Relaxed structures: InAl3N4

One point defect at a time was put into InAl3N4: Al vacancy (site 1 of 2); Al-on-In antisite; Al interstitial. The perfect cell has 32 atoms. Its lattice was held, and the atoms relaxed.

A neutral Al vacancy (site 1 of 2) in InAl3N4 (Amm2), 32-atom cell, spin-polarized, relaxed in r2SCAN:
31
Lattice="0 -6.421 0 -6.3861 3.2105 -4.5382 6.3861 3.2105 -4.5382" pbc="T T T"
In -0.027 6.378 -9.047
N 1.578 3.235 -7.929
N 1.622 0.027 -7.781
N -1.597 -0.028 -7.711
Al 1.651 -1.571 -6.851
Al -1.597 1.52 -6.762
Al 1.595 1.606 -6.807
N 3.204 -1.532 -5.781
N 3.19 1.47 -5.766
N -3.198 1.52 -5.747
N 0.004 1.52 -5.747
N -3.464 -1.384 -5.614
N 0.271 -1.384 -5.614
In -3.163 -3.155 -4.59
In -0.03 -3.155 -4.59
Al 3.166 -0.041 -4.596
Al -3.2 0.083 -4.508
Al 0.007 0.083 -4.508
In 3.22 3.168 -4.509
N 4.79 -0.344 -3.606
N -1.597 0.014 -3.4
N 1.615 0.025 -3.391
N -1.597 -3.204 -3.224
N 1.571 -3.184 -3.243
Al -1.597 -4.804 -2.268
Al 1.542 -4.782 -2.312
Al -1.597 -1.619 -2.261
Al 1.598 -1.604 -2.269
N -0.011 -4.743 -1.243
N 0.003 -1.741 -1.227
Al 0.027 -3.251 -0.057

A neutral Al vacancy (site 1 of 2) in InAl3N4 (Amm2), 32-atom cell, spin-polarized, relaxed in PBEsol (doubtful):
31
Lattice="0 -6.4241 0 -6.394 3.212 -4.5357 6.394 3.212 -4.5357" pbc="T T T"
N 1.575 3.216 -7.923
N 1.612 0.025 -7.771
N -1.598 0.125 -7.764
Al 1.627 4.835 -6.852
Al 1.59 1.606 -6.789
Al -1.598 1.602 -6.707
N 3.195 -1.549 -5.802
N -3.207 1.533 -5.714
N 0.01 1.533 -5.714
N 3.197 1.455 -5.748
N -3.429 -1.384 -5.641
N 0.232 -1.384 -5.641
In -3.174 -3.128 -4.578
In -0.023 -3.128 -4.578
Al 3.178 -0.074 -4.585
Al -3.205 0.066 -4.506
Al 0.008 0.066 -4.506
In 3.206 3.174 -4.53
In 6.385 3.174 -4.53
N 4.795 -0.376 -3.599
N -1.598 -0.005 -3.393
N 1.622 0.004 -3.388
N -1.598 -3.212 -3.22
N 1.585 -3.187 -3.236
Al -1.598 -1.624 -2.253
Al 1.607 -1.606 -2.253
Al -1.598 1.598 -2.28
Al 1.57 1.623 -2.316
N 0.002 -4.761 -1.266
N 0 -1.757 -1.212
Al 0.018 -3.286 -0.049

A neutral Al-on-In antisite in InAl3N4 (Amm2), 32-atom cell, relaxed in r2SCAN:
{"group": "Imm2", "cell": {"a": 6.421, "b": 12.772, "c": 9.076}, "sites": [["Al", "2a", 0, 0, 0.5014], ["Al", "2a", 0, 0, 0.9992], ["Al", "2b", 0, 0.5, 0.5003], ["Al", "4d", 0, 0.2486, 0.5023], ["Al", "8e", 0.2451, 0.1231, 0.7548], ["Al", "8e", 0.2482, 0.1241, 0.2449], ["In", "2b", 0, 0.5, 0.0008], ["In", "4d", 0, 0.2507, 0.9999], ["N", "4c", 0.2308, 0, 0.6354], ["N", "4c", 0.2464, 0, 0.1208], ["N", "4d", 0, 0.1142, 0.8699], ["N", "4d", 0, 0.1245, 0.3737], ["N", "4d", 0, 0.3745, 0.3765], ["N", "4d", 0, 0.3763, 0.8485], ["N", "8e", 0.2306, 0.2474, 0.6363]]}

A neutral Al-on-In antisite in InAl3N4 (Amm2), 32-atom cell, relaxed in PBEsol:
{"group": "Imm2", "cell": {"a": 6.424, "b": 12.788, "c": 9.071}, "sites": [["Al", "2a", 0, 0, 0.5011], ["Al", "2a", 0, 0, 0.9995], ["Al", "2b", 0, 0.5, 0.5005], ["Al", "4d", 0, 0.2486, 0.502], ["Al", "8e", 0.2457, 0.1232, 0.7547], ["Al", "8e", 0.2477, 0.1241, 0.245], ["In", "2b", 0, 0.5, 0.0007], ["In", "4d", 0, 0.2505, 0.9999], ["N", "4c", 0.231, 0, 0.6352], ["N", "4c", 0.2466, 0, 0.121], ["N", "4d", 0, 0.1143, 0.8699], ["N", "4d", 0, 0.1245, 0.3736], ["N", "4d", 0, 0.3745, 0.3765], ["N", "4d", 0, 0.3761, 0.849], ["N", "8e", 0.2308, 0.2475, 0.6362]]}

A neutral Al interstitial in InAl3N4 (Amm2), 32-atom cell, relaxed in r2SCAN:
33
Lattice="0 -6.421 0 -6.3861 3.2105 -4.5382 6.3861 3.2105 -4.5382" pbc="T T T"
Al 0 3.233 -8.977
N -1.498 0.088 -7.591
N 1.498 0.088 -7.591
Al -1.779 1.915 -7.015
Al 1.779 1.915 -7.015
Al -1.666 -1.61 -6.737
Al 1.666 -1.61 -6.737
N 0 2.145 -6.602
Al 0 0.32 -6.429
N -3.114 1.546 -5.764
N 3.114 1.546 -5.764
N -3.186 -1.445 -5.671
N 0 -1.427 -5.695
N 3.186 -1.445 -5.671
Al -3.038 0.087 -4.57
Al 3.038 0.087 -4.57
In -3.264 -3.199 -4.492
In 3.264 -3.199 -4.492
In 0 2.635 -4.493
Al 0 -0.154 -4.065
N -4.615 0.248 -3.535
N 4.615 0.248 -3.535
N -1.632 -3.258 -3.207
N 1.632 -3.258 -3.207
N -1.663 -0.087 -3.187
N 1.663 -0.087 -3.187
Al -1.611 -4.807 -2.168
Al 1.611 -4.807 -2.168
Al -1.626 -1.708 -2.185
Al 1.626 -1.708 -2.185
N 0 -1.812 -1.21
N 0 -4.64 -1.144
In 0 -0.038 -0.126

A neutral Al interstitial in InAl3N4 (Amm2), 32-atom cell, relaxed in PBEsol:
33
Lattice="0 -6.4241 0 -6.394 3.212 -4.5357 6.394 3.212 -4.5357" pbc="T T T"
Al 0 3.225 -8.946
N -1.507 0.085 -7.594
N 1.507 0.085 -7.594
Al -1.796 1.918 -7.021
Al 1.796 1.918 -7.021
Al -1.67 -1.617 -6.731
Al 1.67 -1.617 -6.731
N 0 2.163 -6.629
Al 0 0.328 -6.424
N -3.122 1.552 -5.76
N 3.122 1.552 -5.76
N -3.194 -1.448 -5.664
N 0 -1.433 -5.686
N 3.194 -1.448 -5.664
Al -3.028 0.09 -4.568
Al 3.028 0.09 -4.568
In -3.259 -3.2 -4.487
In 3.259 -3.2 -4.487
In 0 2.65 -4.508
Al 0 -0.161 -4.063
N -4.611 0.255 -3.541
N 4.611 0.255 -3.541
N -1.624 -3.262 -3.209
N 1.624 -3.262 -3.209
N -1.663 -0.085 -3.179
N 1.663 -0.085 -3.179
Al -1.609 -4.813 -2.164
Al 1.609 -4.813 -2.164
Al -1.622 -1.711 -2.177
Al 1.622 -1.711 -2.177
N 0 -1.818 -1.197
N 0 -4.648 -1.134
In 0 -0.043 -0.121
